Relaxed structures: Mg3Ni20B6

One point defect at a time was put into Mg3Ni20B6: Mg-on-Ni antisite (3-fold site); Ni interstitial. The perfect cell has 29 atoms. Its lattice was held, and the atoms relaxed.

Mg3Ni20B6 (Fm-3m), relaxed in PBEsol:
{"group": "Fm-3m", "cell": {"a": 10.447}, "sites": [["B", "24e", 0, 0, 0.2708], ["Mg", "4a", 0, 0, 0], ["Mg", "8c", 0.25, 0.25, 0.25], ["Ni", "32f", 0.1146, 0.1146, 0.3854], ["Ni", "48h", 0, 0.1704, 0.1704]]}

A neutral Mg-on-Ni antisite (3-fold site) in Mg3Ni20B6 (Fm-3m), 29-atom cell, relaxed in PBEsol:
{"group": "R3m", "cell": {"a": 7.387, "c": 18.095}, "sites": [["B", "9b", 0.0064, 0.5032, 0.2415], ["B", "9b", 0.1812, 0.3624, 0.0905], ["Mg", "3a", 0, 0, 0.2486], ["Mg", "3a", 0, 0, 0.6231], ["Mg", "3a", 0, 0, 0.7644], ["Mg", "3a", 0, 0, 0.9966], ["Ni", "3a", 0, 0, 0.3838], ["Ni", "9b", 0.0319, 0.5159, 0.1282], ["Ni", "9b", 0.0965, 0.5483, 0.5518], ["Ni", "9b", 0.1822, 0.3645, 0.2059], ["Ni", "9b", 0.2201, 0.4403, 0.7779], ["Ni", "18c", 0.0015, 0.3409, 0.9994]]}

A neutral Ni interstitial in Mg3Ni20B6 (Fm-3m), 29-atom cell, relaxed in PBEsol:
{"group": "Fm-3m", "cell": {"a": 10.447}, "sites": [["B", "24e", 0, 0, 0.273], ["Mg", "4a", 0, 0, 0], ["Mg", "8c", 0.25, 0.25, 0.25], ["Ni", "4b", 0, 0, 0.5], ["Ni", "32f", 0.1219, 0.1219, 0.3781], ["Ni", "48h", 0, 0.17, 0.17]]}
